Relaxed structures: HfCu4Zn4

Films of HfCu4Zn4 with (100) faces were cut to different thicknesses. Each has the bulk's composition, and bare surfaces. Indices refer to the conventional cell of the ordered crystal (I4/mmm). The in-plane lattice was held at the bulk's, and all atoms relaxed.

The (100) surface of HfCu4Zn4 (I4/mmm), 4.2 Å film, relaxed in r2SCAN:
9
Lattice="8.442 0 0 0 3.4709 0 0 0 15.9036" pbc="T T F"
Zn 0 0 6.532
Cu 2.712 0 6.59
Cu 5.73 0 6.59
Zn 1.38 1.735 7.952
Hf 4.221 1.735 7.952
Zn 7.062 1.735 7.952
Cu 2.712 0 9.314
Cu 5.73 0 9.314
Zn 0 0 9.372

The (100) surface of HfCu4Zn4 (I4/mmm), 4.2 Å film, relaxed in PBEsol:
9
Lattice="8.3898 0 0 0 3.466 0 0 0 15.9036" pbc="T T F"
Zn 0 0 6.538
Cu 2.711 0 6.595
Cu 5.679 0 6.595
Zn 1.377 1.733 7.952
Hf 4.195 1.733 7.952
Zn 7.013 1.733 7.952
Cu 2.711 0 9.308
Cu 5.679 0 9.308
Zn 0 0 9.366

The (100) surface of HfCu4Zn4 (I4/mmm), 12.6 Å film, relaxed in r2SCAN:
27
Lattice="8.442 0 0 0 3.4709 0 0 0 24.2933" pbc="T T F"
Zn 0 0 6.458
Cu 2.576 0 6.555
Cu 5.866 0 6.555
Hf 4.221 1.735 7.72
Zn 1.393 1.735 7.909
Zn 7.049 1.735 7.909
Zn 0 0 9.364
Cu 2.797 0 9.374
Cu 5.645 0 9.374
Zn 4.221 1.735 10.637
Cu 1.471 1.735 10.667
Cu 6.971 1.735 10.667
Hf 0 0 12.147
Zn 2.826 0 12.147
Zn 5.616 0 12.147
Cu 1.471 1.735 13.627
Cu 6.971 1.735 13.627
Zn 4.221 1.735 13.657
Zn 0 0 14.929
Cu 2.797 0 14.919
Cu 5.645 0 14.919
Zn 1.393 1.735 16.385
Zn 7.049 1.735 16.385
Hf 4.221 1.735 16.573
Cu 2.576 0 17.739
Cu 5.866 0 17.739
Zn 0 0 17.836

The (100) surface of HfCu4Zn4 (I4/mmm), 12.6 Å film, relaxed in PBEsol:
27
Lattice="8.3898 0 0 0 3.466 0 0 0 24.2933" pbc="T T F"
Zn 0 0 6.476
Cu 2.568 0 6.593
Cu 5.822 0 6.593
Hf 4.195 1.733 7.754
Zn 1.383 1.733 7.941
Zn 7.007 1.733 7.941
Zn 0 0 9.384
Cu 2.782 0 9.388
Cu 5.608 0 9.388
Zn 4.195 1.733 10.648
Cu 1.462 1.733 10.681
Cu 6.928 1.733 10.681
Hf 0 0 12.147
Zn 2.809 0 12.147
Zn 5.581 0 12.147
Cu 1.462 1.733 13.613
Zn 4.195 1.733 13.646
Cu 6.928 1.733 13.613
Zn 0 0 14.909
Cu 2.782 0 14.905
Cu 5.608 0 14.905
Zn 1.383 1.733 16.352
Zn 7.007 1.733 16.352
Hf 4.195 1.733 16.54
Cu 2.568 0 17.7
Cu 5.822 0 17.7
Zn 0 0 17.818

The (100) surface of HfCu4Zn4 (I4/mmm), 16.8 Å film, relaxed in r2SCAN:
36
Lattice="8.442 0 0 0 3.4709 0 0 0 28.4882" pbc="T T F"
Zn 0 0 6.44
Cu 2.571 0 6.536
Cu 5.871 0 6.536
Hf 4.221 1.735 7.691
Zn 1.395 1.735 7.895
Zn 7.047 1.735 7.895
Cu 2.795 0 9.349
Cu 5.647 0 9.349
Zn 0 0 9.354
Cu 1.448 1.735 10.64
Zn 4.221 1.735 10.602
Cu 6.994 1.735 10.64
Zn 2.804 0 12.087
Zn 5.638 0 12.087
Hf 0 0 12.161
Zn 4.221 1.735 13.513
Cu 1.459 1.735 13.622
Cu 6.983 1.735 13.622
Cu 2.762 0 14.867
Cu 5.68 0 14.867
Zn 0 0 14.975
Hf 4.221 1.735 16.328
Zn 1.417 1.735 16.401
Zn 7.025 1.735 16.401
Cu 2.773 0 17.848
Cu 5.669 0 17.848
Zn 0 0 17.886
Cu 1.426 1.735 19.139
Zn 4.221 1.735 19.134
Cu 7.016 1.735 19.139
Zn 2.826 0 20.593
Zn 5.616 0 20.593
Hf 0 0 20.798
Cu 1.65 1.735 21.953
Zn 4.221 1.735 22.048
Cu 6.792 1.735 21.953

The (100) surface of HfCu4Zn4 (I4/mmm), 16.8 Å film, relaxed in PBEsol:
36
Lattice="8.3898 0 0 0 3.466 0 0 0 28.4882" pbc="T T F"
Zn 0 0 6.471
Cu 2.56 0 6.59
Cu 5.83 0 6.59
Hf 4.195 1.733 7.739
Zn 1.384 1.733 7.945
Zn 7.006 1.733 7.945
Zn 0 0 9.389
Cu 2.78 0 9.377
Cu 5.609 0 9.377
Zn 4.195 1.733 10.628
Cu 1.441 1.733 10.67
Cu 6.949 1.733 10.67
Zn 2.786 0 12.104
Zn 5.604 0 12.104
Hf 0 0 12.174
Zn 4.195 1.733 13.52
Cu 1.448 1.733 13.621
Cu 6.941 1.733 13.621
Cu 2.746 0 14.868
Cu 5.643 0 14.868
Zn 0 0 14.968
Hf 4.195 1.733 16.314
Zn 1.409 1.733 16.384
Zn 6.98 1.733 16.384
Cu 2.754 0 17.819
Cu 5.636 0 17.819
Zn 0 0 17.86
Cu 1.415 1.733 19.111
Zn 4.195 1.733 19.099
Cu 6.975 1.733 19.111
Zn 2.811 0 20.544
Zn 5.578 0 20.544
Hf 0 0 20.75
Cu 1.635 1.733 21.898
Cu 6.755 1.733 21.898
Zn 4.195 1.733 22.017
